Relaxed structures: Sr2RhCuO6

The outermost plane of O on both faces of a (100) film of Sr2RhCuO6 was replaced by C, N or S. The film has 40 atoms in its cell. They relaxed, at the in-plane lattice that an earlier step gave it.

A (100) film of Sr2RhCuO6, about 10 Å thick, spin-polarized, relaxed in PBEsol:
40
Lattice="8.6592 0 0 0 5.2365 0 0 0 22.8491" pbc="T T F"
O 4.33 1.146 6.544
O 0 4.228 6.485
Sr 2.224 0.078 7.391
Sr 6.435 0.078 7.391
Cu 4.33 2.526 7.616
O 1.903 2.638 7.577
O 6.757 2.638 7.577
Rh 0 2.839 7.667
O 4.33 4.237 8.331
O 0 1.016 8.406
O 4.33 1.672 9.239
O 0 3.671 9.315
O 2.376 5.212 10.015
Rh 4.33 5.189 10.047
O 6.283 5.212 10.015
Cu 0 0.113 10.086
Sr 2.172 2.624 10.178
Sr 6.487 2.624 10.178
O 0 1.698 11.066
O 4.33 3.554 11.116
O 0 4.301 11.733
O 4.33 0.92 11.783
Sr 2.157 5.23 12.671
Sr 6.502 5.23 12.671
Cu 4.33 2.506 12.763
O 1.954 2.642 12.834
O 6.706 2.642 12.834
Rh 0 2.666 12.802
O 4.33 4.183 13.534
O 0 0.946 13.61
O 4.33 1.602 14.443
O 0 3.618 14.518
Cu 0 0.092 15.233
Rh 4.33 5.015 15.182
O 2.427 5.217 15.272
O 6.232 5.217 15.272
Sr 2.106 2.541 15.458
Sr 6.553 2.541 15.458
O 0 1.472 16.305
O 4.33 3.627 16.364

A (100) film of Sr2RhCuO6, about 10 Å thick, spin-polarized, relaxed in r2SCAN (doubtful):
40
Lattice="8.6592 0 0 0 5.2365 0 0 0 22.8491" pbc="T T F"
O 4.33 1.163 6.447
O 0 4.288 6.45
Sr 2.22 0.075 7.342
Sr 6.439 0.075 7.342
Cu 4.33 2.519 7.546
O 1.894 2.651 7.453
O 6.765 2.651 7.453
Rh 0 2.826 7.568
O 4.33 4.215 8.291
O 0 1.03 8.401
O 4.33 1.651 9.154
O 0 3.658 9.229
O 2.392 5.205 10.001
O 6.268 5.205 10.001
Cu 0 0.085 10.115
Sr 2.164 2.613 10.12
Sr 6.495 2.613 10.12
Rh 4.33 5.182 10.052
O 0 1.697 11.101
O 4.33 3.544 11.098
O 4.33 0.921 11.748
O 0 4.311 11.751
Sr 2.166 0.005 12.729
Sr 6.493 0.005 12.729
Cu 4.33 2.533 12.734
O 1.938 2.65 12.848
O 6.721 2.65 12.848
Rh 0 2.673 12.797
O 4.33 4.197 13.62
O 0 0.967 13.695
O 4.33 1.588 14.448
O 0 3.639 14.558
Cu 0 0.1 15.303
Rh 4.33 5.028 15.281
O 2.435 5.204 15.396
O 6.224 5.204 15.396
Sr 2.109 2.543 15.507
Sr 6.55 2.543 15.507
O 0 1.455 16.402
O 4.33 3.566 16.399

A (100) film of Sr2RhCuO6, about 10 Å thick, with C for the outermost O, spin-polarized, relaxed in PBEsol:
40
Lattice="8.6592 0 0 0 5.2365 0 0 0 22.8812" pbc="T T F"
C 0 3.137 5.857
C 4.33 1.551 6.339
Rh 0 2.637 7.43
Sr 2.181 5.219 7.584
Sr 6.479 5.219 7.584
O 2.067 2.614 7.679
Cu 4.33 2.649 7.666
O 6.592 2.614 7.679
O 0 0.81 8.094
O 4.33 4.401 8.377
O 0 3.707 9.061
O 4.33 1.731 9.278
Cu 0 0.027 10.058
O 2.367 0.035 10.079
O 6.292 0.035 10.079
Rh 4.33 0.052 10.171
Sr 2.146 2.669 10.186
Sr 6.513 2.669 10.186
O 0 1.647 10.983
O 4.33 3.624 11.155
O 0 4.231 11.726
O 4.33 0.971 11.898
Rh 0 2.566 12.71
Sr 2.183 5.186 12.696
Sr 6.476 5.186 12.696
O 1.963 2.584 12.802
Cu 4.33 2.591 12.823
O 6.696 2.584 12.802
O 0 0.887 13.603
O 4.33 4.147 13.82
O 0 3.454 14.504
O 4.33 1.808 14.787
O 2.263 0.004 15.203
O 6.397 0.004 15.203
Cu 0 5.205 15.216
Sr 2.149 2.636 15.297
Sr 6.51 2.636 15.297
Rh 4.33 5.217 15.451
C 0 1.068 16.542
C 4.33 4.717 17.024

A (100) film of Sr2RhCuO6, about 10 Å thick, with C for the outermost O, spin-polarized, relaxed in r2SCAN (doubtful):
40
Lattice="8.6592 0 0 0 5.2365 0 0 0 22.8812" pbc="T T F"
C 0 3.103 5.788
C 4.33 1.677 6.291
Rh 0 2.627 7.357
Sr 2.171 5.195 7.54
Sr 6.488 5.195 7.54
O 2.108 2.559 7.58
O 6.551 2.559 7.58
Cu 4.33 2.699 7.657
O 0 0.814 8.054
O 4.33 4.409 8.375
O 0 3.701 8.983
O 4.33 1.731 9.254
Cu 0 0.011 10.033
O 2.368 0.032 10.066
O 6.292 0.032 10.066
Rh 4.33 0.068 10.178
Sr 2.139 2.668 10.161
Sr 6.52 2.668 10.161
O 0 1.623 10.977
O 4.33 3.656 11.187
O 0 4.199 11.694
O 4.33 0.996 11.904
Rh 0 2.55 12.703
Sr 2.19 5.187 12.72
Sr 6.469 5.187 12.72
O 1.962 2.587 12.815
Cu 4.33 2.607 12.848
O 6.697 2.587 12.815
O 0 0.887 13.627
O 4.33 4.153 13.898
O 0 3.445 14.506
O 4.33 1.804 14.827
Cu 0 5.156 15.224
O 2.222 0.06 15.302
O 6.438 0.06 15.302
Sr 2.158 2.66 15.341
Sr 6.501 2.66 15.341
Rh 4.33 5.228 15.524
C 0 0.941 16.59
C 4.33 4.752 17.093

A (100) film of Sr2RhCuO6, about 10 Å thick, with N for the outermost O, spin-polarized, relaxed in PBEsol:
40
Lattice="8.6592 0 0 0 5.2365 0 0 0 22.8812" pbc="T T F"
N 0 3.242 5.87
N 4.33 1.396 6.362
Rh 0 2.71 7.42
Sr 2.266 0.063 7.584
Sr 6.393 0.063 7.584
Cu 4.33 2.628 7.6
O 1.99 2.641 7.717
O 6.669 2.641 7.717
O 0 0.899 8.018
O 4.33 4.322 8.39
O 0 3.752 9.006
O 4.33 1.663 9.245
O 2.358 0.026 10.088
O 6.301 0.026 10.088
Cu 0 0.056 10.058
Rh 4.33 0.028 10.203
Sr 2.181 2.681 10.172
Sr 6.478 2.681 10.172
O 0 1.679 10.966
O 4.33 3.597 11.168
O 0 4.257 11.713
O 4.33 0.939 11.915
Rh 0 2.59 12.678
Sr 2.148 5.174 12.71
Sr 6.511 5.174 12.71
O 1.972 2.592 12.794
Cu 4.33 2.562 12.823
O 6.687 2.592 12.794
O 0 0.955 13.636
O 4.33 4.103 13.875
O 0 3.532 14.492
O 4.33 1.719 14.863
O 2.339 5.214 15.164
O 6.32 5.214 15.164
Sr 2.064 2.555 15.297
Sr 6.595 2.555 15.297
Cu 0 5.226 15.281
Rh 4.33 5.145 15.461
N 0 1.222 16.519
N 4.33 4.612 17.011

A (100) film of Sr2RhCuO6, about 10 Å thick, with N for the outermost O, spin-polarized, relaxed in r2SCAN:
40
Lattice="8.6592 0 0 0 5.2365 0 0 0 22.8812" pbc="T T F"
N 0 3.269 5.845
N 4.33 1.395 6.269
Rh 0 2.721 7.38
Sr 2.268 0.054 7.548
Sr 6.391 0.054 7.548
Cu 4.33 2.636 7.539
O 2.002 2.64 7.664
O 6.657 2.64 7.664
O 0 0.91 7.96
O 4.33 4.306 8.378
O 0 3.752 8.966
O 4.33 1.639 9.191
Cu 0 0.045 10.058
O 2.353 0.025 10.077
O 6.306 0.025 10.077
Rh 4.33 0.034 10.187
Sr 2.186 2.677 10.153
Sr 6.473 2.677 10.153
O 0 1.661 10.975
O 4.33 3.614 11.177
O 0 4.241 11.704
O 4.33 0.958 11.906
Rh 0 2.584 12.694
Sr 2.143 5.178 12.728
Sr 6.516 5.178 12.728
O 1.976 2.593 12.805
Cu 4.33 2.573 12.823
O 6.683 2.593 12.805
O 0 0.979 13.691
O 4.33 4.103 13.915
O 0 3.549 14.504
O 4.33 1.708 14.922
O 2.327 5.215 15.217
O 6.332 5.215 15.217
Sr 2.062 2.564 15.333
Sr 6.598 2.564 15.333
Cu 0 5.219 15.342
Rh 4.33 5.134 15.501
N 0 1.223 16.612
N 4.33 4.586 17.036

A (100) film of Sr2RhCuO6, about 10 Å thick, with S for the outermost O, spin-polarized, relaxed in PBEsol:
40
Lattice="8.6592 0 0 0 5.2365 0 0 0 22.8812" pbc="T T F"
S 0 3.375 5.531
S 4.33 1.315 5.974
Rh 0 2.612 7.506
Sr 2.171 5.15 7.511
Sr 6.488 5.15 7.511
Cu 4.33 2.579 7.625
O 1.936 2.509 7.798
O 6.723 2.509 7.798
O 0 0.846 8.149
O 4.33 4.325 8.38
O 0 3.789 8.962
O 4.33 1.736 9.289
O 2.36 0.012 10.042
O 6.3 0.012 10.042
Rh 4.33 0.039 10.104
Cu 0 0.062 10.08
Sr 2.159 2.671 10.226
Sr 6.5 2.671 10.226
O 0 1.671 11.023
O 4.33 3.676 11.214
O 0 4.179 11.667
O 4.33 0.948 11.859
Sr 2.17 5.183 12.656
Sr 6.489 5.183 12.656
Rh 0 2.579 12.777
O 1.97 2.606 12.839
Cu 4.33 2.556 12.802
O 6.689 2.606 12.839
O 0 0.882 13.592
O 4.33 4.066 13.919
O 0 3.53 14.501
O 4.33 1.772 14.732
O 2.394 0.109 15.083
O 6.266 0.109 15.083
Cu 0 0.039 15.256
Rh 4.33 0.006 15.375
Sr 2.159 2.705 15.37
Sr 6.501 2.705 15.37
S 0 1.303 16.908
S 4.33 4.48 17.35

A (100) film of Sr2RhCuO6, about 10 Å thick, with S for the outermost O, spin-polarized, relaxed in r2SCAN (doubtful):
40
Lattice="8.6592 0 0 0 5.2365 0 0 0 22.8812" pbc="T T F"
S 0 3.473 5.6
S 4.33 1.346 5.861
Sr 2.202 5.171 7.423
Sr 6.457 5.171 7.423
Rh 0 2.622 7.552
Cu 4.33 2.577 7.559
O 1.974 2.538 7.764
O 6.685 2.538 7.764
O 0 0.835 8.134
O 4.33 4.301 8.357
O 0 3.706 9.047
O 4.33 1.684 9.21
O 2.37 0.001 10.038
O 6.289 0.001 10.038
Cu 0 0.043 10.078
Rh 4.33 0.021 10.087
Sr 2.179 2.648 10.201
Sr 6.48 2.648 10.201
O 0 1.641 11.034
O 4.33 3.642 11.18
O 0 4.213 11.701
O 4.33 0.977 11.847
Sr 2.151 5.206 12.681
Sr 6.509 5.206 12.681
Rh 0 2.598 12.794
O 1.959 2.617 12.843
Cu 4.33 2.575 12.803
O 6.7 2.617 12.843
O 0 0.934 13.672
O 4.33 4.148 13.834
O 0 3.554 14.524
O 4.33 1.783 14.747
O 2.355 0.08 15.117
O 6.304 0.08 15.117
Cu 0 0.042 15.322
Rh 4.33 5.233 15.329
Sr 2.128 2.684 15.458
Sr 6.532 2.684 15.458
S 0 1.272 17.02
S 4.33 4.382 17.281
